Relaxed structures: HfZrSn2S8

One point defect at a time was put into HfZrSn2S8: S vacancy (next to 1 Hf, 1 Sn and 1 Zr); Zr-on-Sn antisite. The perfect cell has 24 atoms. Its lattice was held, and the atoms relaxed.

HfZrSn2S8 (C2/m), relaxed in r2SCAN+SOC (our DFT code):
{"group": "C2/m", "cell": {"a": 12.824, "b": 7.345, "c": 7.345, "beta": 124.6}, "sites": [["Hf", "2b", 0, 0.5, 0], ["S", "4i", 0.2456, 0.5, 0.2383], ["S", "4i", 0.2481, 0.5, 0.7556], ["S", "8j", 0.0018, 0.258, 0.754], ["Sn", "4e", 0.25, 0.25, 0], ["Zr", "2d", 0, 0.5, 0.5]]}

HfZrSn2S8 (C2/m), relaxed in optB88-vdW (SIESTA):
{"group": "C2/m", "cell": {"a": 12.775, "b": 7.428, "c": 7.292, "beta": 124.56}, "sites": [["Hf", "2b", 0, 0.5, 0], ["S", "4i", 0.2469, 0.5, 0.2488], ["S", "4i", 0.2496, 0.5, 0.7478], ["S", "8j", 0.0049, 0.2578, 0.2527], ["Sn", "4e", 0.25, 0.25, 0], ["Zr", "2d", 0, 0.5, 0.5]]}

A neutral S vacancy (next to 1 Hf, 1 Sn and 1 Zr) in HfZrSn2S8 (C2/m), 24-atom cell, relaxed in r2SCAN (our DFT code):
23
Lattice="0 -7.3448 0 -6.4171 3.6724 -0.0537 2.0379 3.6724 -12.0819" pbc="T T T"
Sn -0.836 -2.076 -11.867
S -2.471 3.371 -10.697
S -2.237 -0.045 -10.562
S 0.968 1.66 -10.585
Zr -0.383 0.361 -8.958
S -1.136 -1.671 -7.639
S -4.536 3.694 -7.632
S -4.354 0.01 -7.547
S -1.269 1.961 -7.412
Sn -5.396 -1.816 -6.063
Sn 0.97 -1.828 -6.075
Hf -2.249 -0.027 -6.026
S -3.237 -1.837 -4.629
S -0.086 0.009 -4.616
S -3.266 1.786 -4.615
S 0.079 -3.646 -4.546
Zr -4.096 -0.01 -3.022
S -5.479 -1.687 -1.62
S -2.116 -0.291 -1.585
S -2.025 -3.676 -1.452
S -4.974 1.9 -1.483
Hf -6.275 0.316 -0.272
Sn -3.374 -2.012 -0.127

A neutral S vacancy (next to 1 Hf, 1 Sn and 1 Zr) in HfZrSn2S8 (C2/m), 24-atom cell, relaxed in PBEsol (our DFT code):
23
Lattice="0 -7.2968 0 -6.3415 3.6484 -0.0645 1.9921 3.6484 -11.9116" pbc="T T T"
Sn -0.904 -2.044 -11.751
S -2.491 3.379 -10.518
S -2.253 -0.066 -10.384
S 0.936 1.695 -10.435
Zr -0.386 0.379 -8.818
S -1.142 -1.671 -7.56
S -4.477 3.653 -7.581
S -4.287 -0.013 -7.479
S -1.291 1.967 -7.294
Sn -5.327 -1.823 -5.987
Sn 0.948 -1.837 -5.992
Hf -2.221 -0.048 -5.936
S -3.17 -1.858 -4.541
S -0.092 -0.004 -4.513
S -3.22 1.777 -4.549
S 0.065 -3.646 -4.441
Zr -4.044 -0.024 -2.995
S -5.443 -1.67 -1.606
S -2.056 -0.288 -1.572
S -1.993 -3.65 -1.479
S -4.929 1.923 -1.519
Hf -6.211 0.341 -0.293
Sn -3.338 -1.991 -0.112

A neutral S vacancy (next to 1 Hf, 1 Sn and 1 Zr) in HfZrSn2S8 (C2/m), 24-atom cell, relaxed in r2SCAN+SOC (our DFT code):
23
Lattice="0 -7.3446 0 -6.4115 3.6723 -0.0551 2.0335 3.6723 -12.0752" pbc="T T T"
Sn -0.835 -2.076 -11.859
S -2.472 3.371 -10.692
S -2.239 -0.045 -10.557
S 0.967 1.662 -10.58
Zr -0.382 0.361 -8.955
S -1.138 -1.671 -7.635
S -4.532 3.692 -7.629
S -4.352 0.01 -7.545
S -1.269 1.96 -7.41
Sn -5.392 -1.816 -6.061
Sn 0.967 -1.828 -6.072
Hf -2.249 -0.026 -6.025
S -3.234 -1.837 -4.628
S -0.088 0.009 -4.613
S -3.264 1.786 -4.614
S 0.077 -3.646 -4.543
Zr -4.093 -0.009 -3.022
S -5.477 -1.688 -1.62
S -2.114 -0.293 -1.584
S -2.024 -3.674 -1.452
S -4.97 1.899 -1.481
Hf -6.271 0.315 -0.272
Sn -3.374 -2.012 -0.128

A neutral S vacancy (next to 1 Hf, 1 Sn and 1 Zr) in HfZrSn2S8 (C2/m), 24-atom cell, relaxed in optB88-vdW (SIESTA):
23
Lattice="0 -7.4279 0 -6.387 3.714 -0.0643 2.0076 3.714 -11.9908" pbc="T T T"
Sn -0.795 -2.222 -11.676
S -2.609 3.328 -10.572
S 0.948 1.798 -10.517
S -2.261 -0.138 -10.411
Zr -0.354 0.449 -8.894
S -4.471 3.751 -7.667
S -1.165 -1.652 -7.648
S -4.29 0.018 -7.569
S -1.314 2.033 -7.374
Sn 0.95 -1.845 -6.058
Sn -5.343 -1.825 -6.017
Hf -2.227 -0.013 -5.982
S -3.148 -1.841 -4.558
S -3.201 1.827 -4.566
S 0.052 -3.675 -4.451
S -0.098 0.024 -4.524
Zr -4.065 0.037 -2.999
S -5.559 -1.669 -1.695
S -2.061 -0.374 -1.603
S -1.997 -3.831 -1.458
S -4.955 1.949 -1.495
Hf -6.278 0.391 -0.266
Sn -3.488 -2.135 -0.196

A neutral Zr-on-Sn antisite in HfZrSn2S8 (C2/m), 24-atom cell, relaxed in r2SCAN (our DFT code):
24
Lattice="0 -7.3448 0 -6.4171 3.6724 -0.0537 2.0379 3.6724 -12.0819" pbc="T T T"
S -2.274 3.674 -10.676
S 0.939 -1.783 -10.617
S -2.192 0.003 -10.616
S 0.931 1.777 -10.618
Zr -0.142 0.011 -9.082
S -4.417 3.669 -7.581
S -1.127 -1.783 -7.537
S -4.334 -0.009 -7.529
S -1.138 1.785 -7.544
Hf -2.19 0 -6.068
Sn 1.019 -1.836 -6.041
Sn 1.019 1.836 -6.041
S 0.038 -3.669 -4.555
S -3.242 -1.785 -4.592
S -0.045 0.009 -4.607
S -3.252 1.783 -4.598
Zr -4.237 -0.011 -3.053
S -2.105 -3.674 -1.459
S -5.31 -1.777 -1.518
S -2.187 -0.003 -1.52
S -5.318 1.783 -1.519
Hf 0 -3.672 0
Zr -3.209 -1.836 -0.027
Sn -3.209 1.836 -0.027

A neutral Zr-on-Sn antisite in HfZrSn2S8 (C2/m), 24-atom cell, relaxed in PBEsol (our DFT code):
24
Lattice="0 -7.2968 0 -6.3415 3.6484 -0.0645 1.9921 3.6484 -11.9116" pbc="T T T"
S -2.22 0.02 -10.465
S 0.909 1.785 -10.462
S -2.275 3.639 -10.505
S 0.925 -1.778 -10.446
Zr -0.175 0.022 -8.964
S -1.151 -1.781 -7.455
S -4.288 -0.007 -7.466
S -1.164 1.792 -7.455
S -4.364 3.646 -7.514
Sn 0.996 -1.824 -5.956
Hf -2.175 0 -5.988
Sn 0.996 1.824 -5.956
S 0.014 -3.646 -4.462
S -3.185 -1.792 -4.522
S -0.061 0.007 -4.51
S -3.198 1.781 -4.521
Zr -4.175 -0.022 -3.012
S -2.074 -3.639 -1.472
S -5.258 -1.785 -1.514
S -2.13 -0.02 -1.511
S -5.275 1.778 -1.53
Hf 0 -3.648 0
Zr -3.171 -1.824 -0.032
Sn -3.171 1.824 -0.032

A neutral Zr-on-Sn antisite in HfZrSn2S8 (C2/m), 24-atom cell, relaxed in r2SCAN+SOC (our DFT code):
24
Lattice="0 -7.3446 0 -6.4115 3.6723 -0.0551 2.0335 3.6723 -12.0752" pbc="T T T"
S -2.275 3.674 -10.67
S 0.937 -1.784 -10.612
S -2.194 0.002 -10.611
S 0.929 1.776 -10.611
Zr -0.144 0.01 -9.077
S -4.414 3.669 -7.578
S -1.129 -1.784 -7.533
S -4.331 -0.009 -7.527
S -1.139 1.784 -7.54
Hf -2.189 0 -6.065
Sn 1.017 -1.836 -6.038
Sn 1.017 1.836 -6.038
S 0.036 -3.669 -4.552
S -3.239 -1.784 -4.59
S -0.047 0.009 -4.604
S -3.249 1.784 -4.597
Zr -4.234 -0.01 -3.053
S -2.103 -3.674 -1.46
S -5.307 -1.776 -1.519
S -2.184 -0.002 -1.519
S -5.315 1.784 -1.519
Hf 0 -3.672 0
Zr -3.206 -1.836 -0.028
Sn -3.206 1.836 -0.028

A neutral Zr-on-Sn antisite in HfZrSn2S8 (C2/m), 24-atom cell, relaxed in optB88-vdW (SIESTA):
24
Lattice="0 -7.4279 0 -6.387 3.714 -0.0643 2.0076 3.714 -11.9908" pbc="T T T"
S -2.3 3.68 -10.556
S 0.968 -1.794 -10.49
S -2.255 0.051 -10.523
S 0.928 1.815 -10.529
Zr -0.18 0.029 -9.025
S -4.371 3.713 -7.596
S -1.194 -1.799 -7.529
S -4.298 0 -7.547
S -1.203 1.819 -7.518
Sn 1.004 -1.857 -5.995
Hf -2.19 0 -6.028
Sn 1.004 1.857 -5.995
S -0.008 -3.713 -4.459
S -3.176 -1.819 -4.537
S -0.082 0 -4.508
S -3.185 1.799 -4.526
Zr -4.199 -0.029 -3.03
S -5.347 1.794 -1.565
S -2.079 -3.68 -1.499
S -5.308 -1.815 -1.526
S -2.125 -0.051 -1.532
Hf 0 -3.714 0
Zr -3.194 -1.857 -0.032
Sn -3.194 1.857 -0.032
